Crystal record: Ti3InGe (Pm-3m)

This crystal was modelled from Ti3InC (Pm-3m) by replacing C by Ge.

Structure relaxed by PBEsol in the program VASP. Relaxed separately: the machine-learned potential PET-OMAD-S.

Computing times, on virtual CPUs of a shared Intel Xeon server
Method | k-points | One run
PBEsol (VASP) | 9×9×9 | 59 s on 1 CPU
PET-OMAD-S | n/a | under 1 s on 1 CPU
One run is the wall time to compute the 5-atom cell from scratch, at fixed geometry with those k-points, plus any analysis of its bands, orbitals and charges, which differs between methods.

A machine-learned potential finds that this structure, once disturbed, distorts and gains at least 311 meV per atom. The density of states is a broadened average over interpolated bands, and can be 20% or more from the value at the Fermi level itself.

The crystal is cubic (Pm-3m). Its primitive cell in fractional coordinates:
a, b, c = 4.663, 4.663, 4.663 Å; α, β, γ = 90°, 90°, 90°
Ge 0.5 0.5 0.5
Ti 0.5 0.5 0
Ti 0.5 0 0.5
Ti 0 0.5 0.5
In 0 0 0

At 0 K, PBEsol finds it unstable, with imaginary vibration at the zone centre (down to 105i cm⁻¹). In PBEsol it is unstable against its elements.

Property | PBEsol | PET-OMAD-S
Formation energy (eV/atom) | 0.132 | 0.114
Volume per atom (Å³) | 20.28 | 20.36
Bulk modulus (GPa) | 95 | 96
Density of states at E_F (states/eV per atom) | 1.00 | n/a
Shear modulus (GPa) | 41 | 28
Highest phonon at Γ (cm⁻¹) | 479 | 477

It has no band gap in PBEsol, and the states at the Fermi level are mainly Ti d. Local-orbital vdW-DF2 in the program SIESTA disagrees on the volume per atom, giving 22.58 Å³.